Relaxed structures: Nb3AlC2

A uniaxial stress strained Nb3AlC2 along [0001]. Positive strain is tensile. Indices refer to the conventional cell of the ordered crystal (P63/mmc). The atoms and the rest of the lattice relaxed, so that the only stress is the imposed one.

Nb3AlC2 (P63/mmc), -0.5% uniaxial strain along [0001], relaxed in PBEsol (VASP):
{"group": "P6_3/mmc", "cell": {"a": 3.102, "c": 18.96}, "sites": [["Al", "2b", 0, 0, 0.25], ["C", "4f", "1/3", "2/3", 0.0692], ["Nb", "2a", 0, 0, 0], ["Nb", "4f", "1/3", "2/3", 0.6331]]}

Nb3AlC2 (P63/mmc), -1% uniaxial strain along [0001], relaxed in PBEsol (VASP):
{"group": "P6_3/mmc", "cell": {"a": 3.106, "c": 18.865}, "sites": [["Al", "2b", 0, 0, 0.25], ["C", "4f", "1/3", "2/3", 0.0694], ["Nb", "2a", 0, 0, 0], ["Nb", "4f", "1/3", "2/3", 0.6332]]}

Nb3AlC2 (P63/mmc), -1.5% uniaxial strain along [0001], relaxed in PBEsol (VASP):
{"group": "P6_3/mmc", "cell": {"a": 3.11, "c": 18.77}, "sites": [["Al", "2b", 0, 0, 0.25], ["C", "4f", "1/3", "2/3", 0.0695], ["Nb", "2a", 0, 0, 0], ["Nb", "4f", "1/3", "2/3", 0.6334]]}

Nb3AlC2 (P63/mmc), -1.5% uniaxial strain along [0001], other dimensions held, relaxed in PBEsol (VASP):
{"group": "P6_3/mmc", "cell": {"a": 3.098, "c": 18.77}, "sites": [["Al", "2b", 0, 0, 0.25], ["C", "4f", "1/3", "2/3", 0.0695], ["Nb", "2a", 0, 0, 0], ["Nb", "4f", "1/3", "2/3", 0.6336]]}
